Orthorhombic Au3Cu3Ga2 from first principles

Au3Cu3Ga2 was modelled from Pd3Cu3Ga2 (Pmmm) by replacing Pd by Au.

Structure relaxed by r2SCAN in a DFT program. Relaxed separately: the hybrid HSE06, PBEsol and the machine-learned potential PET-OMat-S.

Computing times, on virtual CPUs of a shared Intel Xeon server
Method | k-points | One run
r2SCAN | 10×9×5 | 2.9 min on 1 CPU
PBEsol | 10×9×5 | 1.7 min on 1 CPU
r2SCAN+SOC | 10×9×5 | 3.4 min on 2 CPUs
HSE06 | 8×7×4 | 1.9 min on 6 CPUs
PET-OMat-S | n/a | under 1 s on 1 CPU
One run is the wall time to compute the 8-atom cell from scratch, at fixed geometry with those k-points, plus any analysis of its bands, orbitals and charges, which differs between methods.

A machine-learned potential finds that this structure, once disturbed, distorts and gains at least 15 meV per atom. HSE06 tends to make a metal's bands too wide and its moments too large, so a GGA is often nearer to measurement. The density of states is a broadened average over interpolated bands, and can be 20% or more from the value at the Fermi level itself.

The crystal is orthorhombic (Pmmm). Its primitive cell in JSON:
{"lattice_angstrom": [[3.9814, 0.0, 0.0], [0.0, 3.9471, 0.0], [0.0, 0.0, 7.479]], "species": ["Cu", "Cu", "Cu", "Ga", "Ga", "Au", "Au", "Au"], "fractional": [[0.5, 0.5, 0.5], [0.0, 0.5, 0.2609], [0.0, 0.5, 0.7391], [0.5, 0.0, 0.2608], [0.5, 0.0, 0.7392], [0.0, 0.0, 0.0], [0.0, 0.0, 0.5], [0.5, 0.5, 0.0]]}

Property | r2SCAN | HSE06 | PBEsol | PET-OMat-S
Formation energy (eV/atom) | −0.073 | −0.135 | −0.106 | −0.098
Volume per atom (Å³) | 14.69 | 14.94 | 14.43 | 15.20
Bulk modulus (GPa) | 143 | n/a | 152 | 119
Density of states at E_F (states/eV per atom) | 0.27 | 0.22 | 0.29 | n/a
Shear modulus (GPa) | 20 | n/a | 24 | 20
Debye temperature from elasticity (K) | 171 | n/a | 187 | 172
Highest phonon at Γ (cm⁻¹) | n/a | 177 | 184 | 168

It has no band gap in r2SCAN. It has none in HSE06 either.

At 0 K, PBEsol finds a vibration that is very soft or unstable.